Relaxed structures from a DFT study of interstitial W in CaF2 (Fm-3m)

They can include metastable forms and reference structures, such as a clean host or a free molecule. Learned potentials proposed many of the starting structures, and made any amorphous part.

A periodic cell (Ca20F40W, charge +1, net moment 1 μB), relaxed in HSE06:
61
Lattice="-2.7192 5.4383 8.1575 8.1575 5.4383 2.7192 -8.1575 5.4383 -2.7192" pbc="T T T"
F -6.76 6.782 -1.431
Ca -2.72 2.719 -0.003
Ca -5.374 5.394 -0.044
Ca -2.719 8.157 -0.004
F -6.654 6.637 1.232
F -4.052 4.056 1.347
F -3.991 6.758 1.341
F -4.088 9.52 1.343
F -1.337 4.071 1.368
F 1.38 4.092 1.356
F 4.061 4.09 1.361
F -1.342 6.785 1.353
F 1.338 6.782 1.358
F -1.386 9.513 1.369
F 1.321 9.533 1.426
Ca 0.067 2.667 2.556
Ca -2.697 5.417 2.706
Ca 2.72 5.437 2.715
Ca -5.273 8.091 2.665
Ca -0.027 8.133 2.709
W -8.151 8.15 2.71
Ca -2.735 10.869 2.714
Ca 8.094 5.479 2.756
F -6.902 9.453 4.004
F 1.301 3.964 4.139
F 1.35 6.736 4.075
F -4.087 6.776 4.093
F -1.403 6.801 4.07
F 4.076 6.781 4.066
F 6.763 6.796 4.111
F 1.388 9.399 4.067
F -4.112 9.52 4.074
F -1.387 9.514 4.059
F -4.047 12.23 4.077
F -1.26 12.297 4.147
F -1.284 4.011 4.168
F -9.657 9.673 4.198
Ca 2.751 8.132 5.419
Ca 0.064 10.7 5.372
Ca -5.423 10.883 5.438
Ca -0.063 5.619 5.498
Ca -2.75 8.181 5.452
Ca -2.891 13.659 5.486
F 1.285 12.301 6.708
F -1.3 12.355 6.731
F -4.105 6.82 6.805
F 1.388 6.8 6.812
F -1.389 6.916 6.805
F -6.761 9.518 6.761
F -4.075 9.532 6.805
F 1.402 9.514 6.799
F 4.086 9.539 6.776
F -1.348 9.579 6.795
F -6.772 12.239 6.783
F -4.071 12.23 6.809
Ca 0.027 8.18 8.161
Ca -2.72 10.878 8.155
Ca 2.698 10.895 8.166
Ca -0.066 13.646 8.321
F 3.991 9.555 9.531
F 1.34 12.241 9.504

A periodic cell (Ca20F40W), relaxed in HSE06:
61
Lattice="-2.7192 5.4383 8.1575 8.1575 5.4383 2.7192 -8.1575 5.4383 -2.7192" pbc="T T T"
F -4.088 6.748 -1.354
F -6.695 6.811 -1.409
Ca -2.668 2.699 -0.228
Ca -2.724 8.181 -0.143
Ca -5.398 5.416 -0.036
F -3.974 4.055 1.272
F 1.355 4.112 1.304
F -6.799 6.797 1.318
F -1.303 6.811 1.304
F 1.395 6.82 1.312
F -4.09 6.86 1.299
F -1.31 9.452 1.327
F 1.409 9.529 1.307
F -4.075 9.553 1.317
F -1.425 4.04 1.383
F 3.987 4.15 1.414
Ca 0.169 2.709 2.631
Ca -2.653 10.737 2.612
Ca 2.717 5.492 2.703
Ca -2.718 5.664 2.67
Ca -5.439 8.173 2.702
Ca 0.059 8.175 2.669
F -1.332 4.056 3.933
F 6.928 6.727 3.943
F -3.938 12.178 3.885
F -1.428 12.367 3.94
F 1.386 4.094 4.032
F -4.106 6.768 4.046
F 1.385 6.81 4.045
F -1.326 6.85 4.048
F -9.494 9.526 4
F -6.773 9.529 4.019
F -4.052 9.5 4.042
F 1.385 9.546 4.029
F -1.317 9.558 4.04
F 4.182 6.922 4.09
Ca -0.011 5.42 5.373
Ca -2.695 8.177 5.414
W 5.401 8.252 5.424
Ca -5.426 10.967 5.379
Ca -0.047 10.958 5.377
Ca 2.54 8.219 5.594
Ca -2.928 13.653 5.562
F 1.269 6.707 6.729
F -4.046 6.813 6.68
F -6.769 9.52 6.705
F 1.199 9.684 6.695
F -1.376 12.261 6.736
F -1.338 6.828 6.75
F -4.05 9.54 6.75
F -1.381 9.533 6.756
F -4.057 12.153 6.842
F 1.358 12.28 6.751
F 2.837 8.355 7.976
Ca -2.613 5.47 8.107
Ca 0.113 8.183 8.12
Ca 2.701 10.762 8.124
Ca -2.678 10.883 8.117
Ca 0.027 13.607 8.083
F 1.369 12.223 9.464
F 4.132 9.669 9.626

A periodic cell (Ca20F40W, charge +6), relaxed in HSE06:
61
Lattice="-2.7192 5.4383 8.1575 8.1575 5.4383 2.7192 -8.1575 5.4383 -2.7192" pbc="T T T"
F -6.749 6.804 -1.236
Ca -5.329 5.408 -0.14
Ca -2.694 8.158 -0.118
Ca -2.664 2.72 0.022
Ca -0.096 5.348 0.068
F -4.061 4.083 1.226
F -4.15 6.769 1.207
F -4.157 9.537 1.21
F 1.247 6.716 1.287
F -1.459 6.785 1.262
F -1.462 9.527 1.266
F 1.248 9.601 1.284
F -1.36 4.078 1.547
F 1.406 4.073 1.478
F -7.015 6.973 2.023
F -6.995 9.262 1.977
Ca 0.049 2.719 2.448
Ca -0.163 8.156 2.544
Ca -2.823 5.498 2.561
Ca 2.828 5.465 2.579
Ca -4.906 8.148 2.638
Ca -2.834 10.815 2.561
Ca 8.054 5.526 2.789
W -8.164 8.156 3.072
F 1.391 6.803 3.886
F 4.095 6.793 3.945
F 1.385 9.5 3.883
F -4.036 12.184 3.91
F -1.489 6.818 3.969
F -1.502 9.503 3.97
F -4.14 6.755 4.09
F -4.162 9.556 4.087
F -8.096 9.75 4.121
F -6.6 8.1 4.165
F 6.795 6.796 4.269
F -1.128 3.898 4.725
F -1.146 12.481 4.683
Ca -0.012 6.046 5.335
Ca 2.798 8.158 5.256
Ca -0.017 10.264 5.33
Ca -3.244 13.605 5.284
Ca -2.845 8.155 5.508
Ca -5.358 10.919 5.472
F 4.116 9.575 6.623
F 1.46 6.815 6.735
F 1.459 9.522 6.734
F -6.709 9.559 6.722
F -6.729 12.238 6.716
F -1.394 9.499 6.847
F -0.068 11.997 6.842
F -3.961 12.186 6.753
F -4.091 6.805 6.861
F -1.395 6.792 6.851
F -4.088 9.514 6.86
F -1.572 13.648 6.862
Ca 0.076 8.156 8.195
Ca 2.795 10.841 8.189
Ca -0.034 13.597 8.837
F 1.425 9.514 9.434
F 1.444 12.193 9.442
F 4.178 9.573 9.474

A periodic cell (Ca20F40W, charge +6), relaxed in DD-RSH-CAM:
61
Lattice="-2.7192 5.4383 8.1575 8.1575 5.4383 2.7192 -8.1575 5.4383 -2.7192" pbc="T T T"
F -6.745 6.796 -1.247
Ca -5.324 5.403 -0.137
Ca -2.698 8.157 -0.098
Ca -2.678 2.72 0.009
Ca -0.103 5.36 0.074
F -4.059 4.082 1.229
F -4.153 6.769 1.223
F -4.156 9.541 1.226
F 1.255 6.725 1.292
F -1.458 6.787 1.276
F -1.46 9.527 1.277
F 1.257 9.592 1.29
F -1.364 4.082 1.525
F 1.41 4.081 1.467
F -7.031 6.996 2.013
F -7.014 9.253 1.977
Ca 0.05 2.719 2.396
Ca -0.158 8.158 2.548
Ca -2.828 5.5 2.563
Ca 2.833 5.471 2.581
Ca -2.832 10.814 2.564
Ca -4.902 8.151 2.653
Ca 8.051 5.516 2.795
W -8.162 8.154 3.04
F 1.393 6.804 3.905
F 4.098 6.793 3.948
F 1.391 9.494 3.902
F -4.037 12.182 3.92
F -1.482 6.822 3.978
F -1.486 9.503 3.978
F -4.14 6.756 4.096
F -6.627 8.119 4.117
F -4.152 9.556 4.094
F -8.121 9.731 4.07
F 6.792 6.794 4.245
F -1.118 3.875 4.717
F -1.134 12.492 4.683
Ca -0.014 6.058 5.35
Ca 2.808 8.156 5.264
Ca -0.009 10.254 5.347
Ca -3.255 13.601 5.297
Ca -2.849 8.158 5.517
Ca -5.353 10.917 5.486
F 4.121 9.572 6.635
F 1.455 6.816 6.748
F 1.458 9.509 6.75
F -6.723 9.554 6.719
F -6.725 12.235 6.731
F -0.052 12.017 6.79
F -3.978 12.191 6.763
F -1.553 13.63 6.815
F -4.091 6.802 6.867
F -1.398 6.805 6.855
F -4.089 9.515 6.867
F -1.394 9.497 6.85
Ca 0.089 8.157 8.208
Ca 2.802 10.839 8.204
Ca -0.038 13.596 8.8
F 1.432 12.198 9.439
F 1.431 9.516 9.45
F 4.17 9.565 9.483

A periodic cell (Ca20F40W, charge +5, net moment 1 μB), relaxed in DD-RSH-CAM:
61
Lattice="-2.7192 5.4383 8.1575 8.1575 5.4383 2.7192 -8.1575 5.4383 -2.7192" pbc="T T T"
Ca -8.087 5.457 -2.668
F -6.697 6.889 -1.324
F -4.101 6.907 -1.319
Ca -2.615 2.603 0.006
Ca -0.07 5.444 0.052
Ca -2.378 8.143 0.081
Ca -5.611 5.148 0.189
Ca -5.4 8.008 0.171
F -4.117 3.868 1.149
F -4.06 6.595 1.174
F -6.882 6.661 1.163
F 3.979 6.858 1.333
F -1.392 4.029 1.357
F 1.234 6.827 1.377
F 1.461 9.473 1.395
F -1.354 6.761 1.457
F -1.361 9.54 1.465
F 1.447 4.032 1.802
F -6.588 9.089 1.869
F 4.111 4.095 1.95
F -4.345 9.018 2.015
Ca -2.743 5.397 2.645
Ca -0.257 2.676 2.714
Ca 2.647 5.775 2.682
Ca -2.617 10.966 2.793
Ca -0.142 8.134 2.857
W -5.58 8.627 3.455
F -6.986 7.356 3.636
F -4.502 7.122 3.85
F -6.738 10.072 3.976
F -1.304 4.15 4.064
F 4.088 6.623 4.131
F 1.235 6.696 4.119
F 6.816 6.752 4.067
F -1.662 6.857 4.14
F -9.444 9.558 4.107
F -4.03 12.343 4.108
F -1.394 12.28 4.119
F 1.266 9.39 4.244
F -1.466 9.551 4.187
F -4.15 9.699 4.213
F -5.845 8.485 5.317
Ca -0.249 5.631 5.435
Ca -0.092 10.886 5.444
Ca -2.658 13.687 5.444
Ca 2.771 8.161 5.476
Ca -5.353 11.279 5.54
Ca -2.74 8.263 5.618
F -4.051 6.793 6.765
F 1.388 7.076 6.843
F 4.038 9.673 6.788
F -1.382 12.203 6.812
F -1.397 6.883 6.857
F -1.464 9.552 6.936
F -4.251 9.668 6.878
F -3.97 12.344 6.854
F 1.23 9.868 7.062
Ca -0.039 8.24 8.015
Ca -0.25 13.484 8.151
Ca 2.755 10.806 8.364
F 4.154 9.544 9.578

A periodic cell (Ca20F40W, charge +4, net moment 2 μB), relaxed in DD-RSH-CAM:
61
Lattice="-2.7192 5.4383 8.1575 8.1575 5.4383 2.7192 -8.1575 5.4383 -2.7192" pbc="T T T"
F -6.753 6.773 -1.321
Ca -5.376 5.404 -0.059
Ca -2.719 2.718 -0.004
Ca -2.719 8.157 -0.003
Ca -0.063 5.404 0.053
F -4.073 4.082 1.309
F -4.132 6.782 1.337
F 1.315 6.774 1.315
F -4.132 9.532 1.337
F 1.315 9.539 1.315
F -1.38 4.093 1.411
F 1.405 4.102 1.398
F -1.407 6.792 1.351
F -1.407 9.521 1.351
F -6.983 6.981 1.545
Ca 0.023 2.718 2.381
Ca -2.775 5.471 2.653
Ca 2.782 5.471 2.66
W -8.154 8.156 2.716
Ca -5.105 8.157 2.738
Ca -0.072 8.157 2.658
Ca -2.775 10.842 2.653
Ca 8.095 5.472 2.773
F -9.332 9.33 3.885
F -6.989 9.332 3.891
F 1.37 6.793 4.014
F 4.084 6.793 4.028
F 1.37 9.52 4.014
F -4.037 12.212 4.031
F -4.12 6.774 4.12
F -1.421 6.793 4.066
F 6.777 6.782 4.13
F -4.12 9.54 4.12
F -1.421 9.521 4.066
F -1.17 3.892 4.262
F 1.174 3.894 4.265
F -1.17 12.421 4.261
Ca 0.001 5.82 5.435
Ca 2.778 8.157 5.363
Ca 0.001 10.494 5.435
Ca -3.057 13.595 5.413
Ca -2.778 8.157 5.508
Ca -5.382 10.909 5.498
F -1.175 12.421 6.604
F 1.17 12.42 6.611
F -6.777 9.532 6.742
F 4.12 9.54 6.75
F -4.084 6.792 6.843
F 1.421 6.793 6.806
F -4.084 9.521 6.843
F 1.421 9.52 6.806
F -6.75 12.231 6.8
F -4.025 12.22 6.816
F -1.37 6.793 6.856
F -1.37 9.52 6.856
Ca 0.072 8.157 8.214
Ca 2.775 10.842 8.217
Ca -0.021 13.595 8.49
F 1.408 9.521 9.52
F 4.133 9.532 9.535
F 1.38 12.22 9.461

A periodic cell (Ca20F40W, charge +3, net moment 1 μB), relaxed in DD-RSH-CAM:
61
Lattice="-2.7192 5.4383 8.1575 8.1575 5.4383 2.7192 -8.1575 5.4383 -2.7192" pbc="T T T"
F -6.767 6.78 -1.328
Ca -2.719 2.718 -0.003
Ca -5.395 5.417 -0.039
Ca -0.043 5.417 0.033
Ca -2.719 8.157 -0.003
F -4.073 4.084 1.321
F -4.114 6.785 1.346
F 1.329 6.78 1.322
F -4.115 9.529 1.346
F 1.329 9.533 1.322
F -1.37 4.09 1.393
F 1.39 4.095 1.391
F -1.395 6.791 1.351
F -1.395 9.522 1.351
F -6.948 6.927 1.514
Ca 0.013 2.718 2.468
Ca -2.755 5.458 2.674
Ca 2.762 5.458 2.68
W -8.157 8.157 2.716
Ca -5.19 8.157 2.729
Ca -0.053 8.157 2.656
Ca -2.755 10.855 2.673
Ca 8.115 5.458 2.752
F -9.367 9.386 3.918
F -6.955 9.386 3.925
F 1.369 6.804 4.027
F 4.084 6.791 4.041
F 1.369 9.509 4.027
F -4.044 12.219 4.045
F -4.113 6.78 4.106
F -1.408 6.804 4.067
F 6.787 6.785 4.112
F -4.113 9.533 4.106
F -1.408 9.509 4.067
F -1.202 3.948 4.226
F 1.209 3.948 4.233
F -1.202 12.366 4.226
Ca 0 5.767 5.435
Ca 2.78 8.157 5.383
Ca 0 10.546 5.435
Ca -2.967 13.595 5.423
Ca -2.779 8.157 5.488
Ca -5.402 10.896 5.478
F -1.209 12.366 6.638
F 1.202 12.366 6.645
F -4.084 6.791 6.83
F -1.369 6.804 6.844
F 1.409 6.804 6.804
F -6.787 9.529 6.759
F -4.084 9.522 6.83
F -1.369 9.509 6.844
F 1.408 9.509 6.804
F 4.113 9.533 6.765
F -6.763 12.229 6.801
F -4.043 12.223 6.806
Ca 0.053 8.157 8.215
Ca 2.755 10.855 8.197
Ca -0.013 13.595 8.403
F 1.395 9.522 9.52
F 4.115 9.529 9.525
F 1.371 12.223 9.478

A periodic cell (Ca20F40W, charge +2), relaxed in DD-RSH-CAM:
61
Lattice="-2.7192 5.4383 8.1575 8.1575 5.4383 2.7192 -8.1575 5.4383 -2.7192" pbc="T T T"
F -6.775 6.786 -1.347
Ca -2.719 2.718 -0.003
Ca -5.417 5.433 -0.013
Ca -0.021 5.433 0.007
Ca -2.719 8.157 -0.003
F -4.073 4.081 1.339
F 1.338 6.786 1.341
F 1.338 9.527 1.341
F -1.362 4.088 1.369
F 1.382 4.089 1.372
F -4.091 6.787 1.354
F -1.377 6.794 1.351
F -4.091 9.526 1.354
F -1.377 9.52 1.351
F -6.894 6.895 1.461
Ca 0.012 2.718 2.518
Ca -2.729 5.442 2.695
Ca 2.741 5.442 2.706
Ca 8.136 5.442 2.726
W -8.159 8.155 2.719
Ca -5.241 8.156 2.728
Ca -0.038 8.157 2.686
Ca -2.729 10.871 2.695
F 1.365 6.798 4.047
F -9.421 9.42 3.971
F -6.902 9.419 3.979
F 1.365 9.516 4.047
F -4.093 6.786 4.098
F -1.388 6.798 4.07
F 4.085 6.794 4.058
F 6.795 6.787 4.088
F -4.094 9.528 4.098
F -1.388 9.516 4.07
F -4.063 12.224 4.054
F -1.254 3.98 4.171
F 1.263 3.98 4.18
F -1.255 12.333 4.171
Ca 0 5.655 5.436
Ca 2.75 8.157 5.397
Ca 0 10.66 5.436
Ca -2.916 13.595 5.424
Ca -2.75 8.157 5.474
Ca -5.428 10.88 5.457
F -1.264 12.332 6.691
F 1.256 12.332 6.699
F -4.085 6.794 6.812
F -1.365 6.798 6.824
F 1.389 6.798 6.801
F -6.796 9.526 6.783
F -4.085 9.52 6.812
F -1.365 9.515 6.824
F 1.389 9.515 6.801
F 4.094 9.527 6.773
F -6.78 12.232 6.801
F -4.066 12.226 6.798
Ca 0.038 8.157 8.185
Ca 2.729 10.872 8.176
Ca -0.011 13.595 8.35
F 1.377 9.52 9.52
F 4.091 9.526 9.517
F 1.362 12.226 9.502

A periodic cell (Ca20F40W, charge +1, net moment 1 μB), relaxed in DD-RSH-CAM:
61
Lattice="-2.7192 5.4383 8.1575 8.1575 5.4383 2.7192 -8.1575 5.4383 -2.7192" pbc="T T T"
F -6.771 6.786 -1.438
Ca -2.719 2.718 -0.003
Ca -5.374 5.397 -0.042
Ca -2.719 8.157 -0.003
F -6.651 6.631 1.233
F -4.054 4.057 1.344
F -3.985 6.764 1.348
F -4.082 9.517 1.345
F -1.338 4.07 1.368
F 1.376 4.092 1.353
F 4.059 4.092 1.36
F -1.339 6.783 1.353
F 1.344 6.783 1.361
F -1.383 9.515 1.367
F 1.333 9.528 1.433
Ca 0.063 2.67 2.554
Ca -2.697 5.416 2.705
Ca 2.721 5.431 2.715
Ca -5.271 8.092 2.665
Ca -0.025 8.131 2.705
W -8.157 8.157 2.716
Ca -2.733 10.871 2.712
Ca 8.093 5.478 2.755
F -6.913 9.458 4.009
F 1.308 3.941 4.131
F 1.348 6.728 4.078
F -4.085 6.777 4.092
F -1.399 6.801 4.071
F 4.075 6.779 4.065
F 6.766 6.796 4.106
F 1.379 9.387 4.078
F -4.111 9.52 4.071
F -1.386 9.511 4.059
F -4.046 12.231 4.081
F -1.245 12.293 4.143
F -1.288 4.015 4.176
F -9.664 9.683 4.199
Ca 2.755 8.13 5.419
Ca 0.064 10.702 5.372
Ca -5.424 10.881 5.439
Ca -0.064 5.612 5.499
Ca -2.755 8.183 5.452
Ca -2.887 13.66 5.486
F 1.288 12.298 6.695
F -1.308 12.373 6.739
F -4.103 6.818 6.807
F 1.386 6.802 6.812
F -1.379 6.926 6.793
F -6.765 9.517 6.765
F -4.075 9.534 6.806
F 1.399 9.512 6.8
F 4.086 9.536 6.779
F -1.348 9.586 6.793
F -6.774 12.237 6.785
F -4.075 12.234 6.807
Ca 0.025 8.182 8.165
Ca -2.721 10.883 8.155
Ca 2.697 10.897 8.165
Ca -0.064 13.644 8.318
F 3.985 9.549 9.523
F 1.339 12.243 9.503

A periodic cell (Ca20F40W), relaxed in DD-RSH-CAM:
61
Lattice="-2.7192 5.4383 8.1575 8.1575 5.4383 2.7192 -8.1575 5.4383 -2.7192" pbc="T T T"
F -6.704 6.811 -1.405
F -4.096 6.743 -1.347
Ca -2.684 2.713 -0.252
Ca -2.733 8.179 -0.144
Ca -5.392 5.41 -0.035
F -3.931 4.056 1.201
F 1.365 4.114 1.306
F -6.796 6.793 1.323
F -1.3 6.812 1.309
F 1.394 6.821 1.313
F -4.083 6.861 1.304
F -1.313 9.463 1.343
F 1.403 9.532 1.311
F -4.061 9.556 1.319
F -1.412 4.015 1.373
F 3.988 4.149 1.416
Ca 0.196 2.721 2.646
Ca -2.662 10.733 2.63
Ca 2.729 5.495 2.702
Ca -2.711 5.672 2.669
Ca -5.434 8.174 2.704
Ca 0.061 8.177 2.672
F -1.259 4.06 3.892
F -3.938 12.182 3.884
F -1.429 12.375 3.916
F 1.419 4.096 4.032
F -4.097 6.804 4.045
F 1.389 6.807 4.046
F 6.901 6.764 3.973
F -1.326 6.856 4.048
F -9.515 9.524 3.995
F -6.785 9.525 4.004
F -4.056 9.51 4.043
F 1.396 9.537 4.038
F -1.316 9.563 4.048
F 4.212 6.931 4.092
Ca -0.017 5.414 5.369
Ca -2.696 8.177 5.419
W 5.415 8.265 5.414
Ca -5.436 10.976 5.378
Ca -0.043 10.953 5.382
Ca 2.528 8.2 5.612
Ca -2.948 13.636 5.576
F 1.258 6.705 6.732
F -4.053 6.81 6.688
F -6.779 9.519 6.669
F -4.056 9.541 6.741
F 1.195 9.666 6.703
F -1.384 12.256 6.73
F 1.352 12.275 6.745
F -1.349 6.823 6.757
F -1.387 9.534 6.76
F -4.064 12.148 6.85
F 2.817 8.328 7.998
Ca -2.633 5.479 8.119
Ca 0.113 8.177 8.129
Ca 2.696 10.753 8.127
Ca -2.683 10.875 8.123
Ca 0.014 13.607 8.072
F 1.362 12.23 9.459
F 4.121 9.655 9.635

A periodic cell (Ca20F40W, charge +1, atomic moments summing to 0.9 μB), relaxed in r2SCAN:
61
Lattice="-2.7192 5.4383 8.1575 8.1575 5.4383 2.7192 -8.1575 5.4383 -2.7192" pbc="T T T"
F -4.103 4.074 -1.366
F -6.776 6.782 -1.359
F -4.095 6.784 -1.353
Ca -2.719 2.719 0.002
Ca -5.439 5.442 0.006
Ca -0.064 5.395 0.042
Ca -2.72 8.156 0.002
Ca 0.002 10.873 0.001
F 1.401 4.097 1.297
F -4.085 6.793 1.349
F -3.993 9.558 1.343
F -4.081 4.095 1.353
F -1.395 4.078 1.397
F -1.386 6.8 1.375
F 1.317 6.779 1.429
F -6.861 6.911 1.431
F -1.344 9.528 1.358
F 1.337 9.532 1.366
Ca 0.067 2.769 2.562
Ca -2.731 5.441 2.724
Ca 2.782 5.479 2.683
W -8.16 8.154 2.725
Ca -5.272 8.222 2.671
Ca -0.028 8.18 2.715
Ca -2.695 10.898 2.712
F 1.497 4.228 3.964
F -9.454 9.402 4.014
F -6.876 9.446 3.99
F -4.111 6.792 4.079
F -1.385 6.8 4.066
F 4.107 6.819 4.075
F 6.821 6.803 4.09
F 1.392 6.91 4.067
F -4.083 9.539 4.098
F -1.403 9.513 4.079
F 1.349 9.574 4.083
F -4.075 12.212 4.065
F -1.256 4.01 4.155
F -1.282 12.305 4.172
Ca 0.065 5.609 5.378
Ca 2.752 8.181 5.424
Ca -5.464 10.853 5.448
Ca -2.751 8.132 5.458
Ca -0.064 10.704 5.505
Ca -2.883 13.531 5.491
F 1.257 12.303 6.728
F -1.347 6.739 6.801
F -4.075 6.78 6.811
F 1.401 6.803 6.803
F -1.392 9.404 6.816
F -4.107 9.494 6.807
F 1.385 9.512 6.817
F 4.11 9.521 6.804
F -4.164 12.194 6.818
F -1.498 12.086 6.919
Ca 0.026 8.134 8.169
Ca 2.732 10.872 8.161
Ca -0.068 13.543 8.32
F 1.385 9.514 9.507
F 4.086 9.521 9.534
F 1.394 12.235 9.486

A periodic cell (Ca20F40W, charge +1, atomic moments summing to 0.9 μB), relaxed in r2SCAN:
61
Lattice="-2.7192 5.4383 8.1575 8.1575 5.4383 2.7192 -8.1575 5.4383 -2.7192" pbc="T T T"
F -6.714 6.759 -1.378
F -4.059 4.076 -1.345
Ca -2.652 2.668 -0.161
Ca -5.416 5.424 -0.004
Ca -0.002 5.438 0.001
Ca -2.747 8.144 -0.002
F 1.349 4.091 1.345
F 1.358 6.785 1.35
F -1.324 9.413 1.345
F -4.111 9.518 1.344
F -1.424 3.976 1.431
F 4.054 4.078 1.372
F -1.368 6.748 1.355
F -6.802 6.778 1.377
F -4.121 6.808 1.355
F 4.039 6.802 1.393
F 1.389 9.497 1.353
F -4.002 4.014 1.454
Ca 0.169 2.656 2.67
Ca 2.708 5.432 2.718
Ca 0.025 8.14 2.705
Ca -5.471 8.182 2.736
Ca -2.658 10.696 2.655
Ca -2.783 5.625 2.782
F -1.46 4.017 4.004
F 6.929 6.663 3.96
F -9.48 9.519 4.048
F -4.017 12.342 4.01
F -1.438 12.305 3.985
F 1.327 4.087 4.077
F -1.328 6.801 4.096
F 1.392 6.795 4.08
F -4.115 6.907 4.094
F -6.797 9.537 4.088
F -1.318 9.516 4.087
F 1.364 9.542 4.061
F -4.071 9.574 4.082
F 4.178 6.868 4.154
Ca 0.011 5.444 5.438
Ca -2.696 8.178 5.442
W 5.438 8.162 5.441
Ca -10.816 10.836 5.4
Ca -5.439 10.877 5.437
Ca -0.018 10.899 5.447
Ca 2.549 8.227 5.489
Ca -2.785 13.651 5.598
F -4.038 6.782 6.731
F -1.333 6.801 6.787
F 1.368 6.792 6.814
F -4.055 9.535 6.796
F -1.375 9.531 6.802
F 1.276 9.559 6.819
F -6.782 12.224 6.793
F -4.102 12.222 6.798
F -1.383 12.243 6.784
F 1.329 12.26 6.805
F 3.945 9.661 6.919
Ca -0.002 8.16 8.16
Ca 2.655 10.925 8.198
Ca 0.004 13.596 8.153
F 4.038 9.536 9.584
